Computed properties of Ga6NP5 (P3m1)

The starting structure is that of GaP (F-43m), with 1/6 of the P replaced by N in one ordered arrangement.

How was it computed?
VASP relaxed the cell in r2SCAN, with PBE PAW potentials (N, P, Ga_d), a 520 eV cutoff, Gaussian smearing of 0.1 eV. That geometry also served for the hybrid HSE06 (VASP). A copy was also relaxed with PBEsol (VASP) and the machine-learned potential PET-OMat-S.

Computing times, on virtual CPUs of a shared Intel Xeon server
Method | k-points | One run
r2SCAN (VASP) | 8×8×2 | 5.3 min on 2 CPUs
PBEsol (VASP) | 8×8×2 | 3.9 min on 1 CPU
OFR2 (VASP) | 8×8×2 | 2.8 min on 2 CPUs
M05 (VASP) | 4×4×1 | 4.2 min on 8 CPUs
HSE06 (VASP) | 8×8×2 | 19 min on 16 CPUs
PET-OMat-S | n/a | under 1 s on 1 CPU
One run is the wall time to compute the 12-atom cell from scratch, at fixed geometry with those k-points, plus any analysis of its bands, orbitals and charges, which differs between methods. HSE06 (VASP) takes its exact exchange from every second k-point along each axis.

The formation energy's elemental references include orthorhombic P.

Where are the atoms?
Trigonal, P3m1 (No. 156), with a = 3.760 Å, c = 18.378 Å
N 1a (0, 0, 0.6233)
P 1a (0, 0, 0.1249), 1b (1/3, 2/3, 0.2977), 1c (2/3, 1/3, 0.4706), 1b (1/3, 2/3, 0.7795), 1c (2/3, 1/3, 0.9520)
Ga 1a (0, 0, 0.9971), 1b (1/3, 2/3, 0.1699), 1c (2/3, 1/3, 0.3429), 1a (0, 0, 0.5167), 1b (1/3, 2/3, 0.6514), 1c (2/3, 1/3, 0.8241)

What is known of its stability?
At 0 K, PET-OMat-S finds no imaginary vibration in a supercell of 48 atoms.

What does the calculation predict?
Property | r2SCAN | HSE06 | PBEsol | PET-OMat-S
Band gap (eV) | 0.00 | 0.45 | 0.00 | n/a
Formation energy (eV/atom) | −0.408 | n/a | −0.312 | −0.316
Volume per atom (Å³) | 18.75 | n/a | 18.62 | 19.34
Bulk modulus (GPa) | n/a | n/a | n/a | 81

It has no band gap in r2SCAN. M05 typically makes a semiconductor's gap 0.8 eV too wide. The hybrid M05 in the program VASP disagrees on the band gap, giving 1.08 eV. The tight-binding model GFN1-xTB disagrees on the volume per atom, giving 21.04 Å³.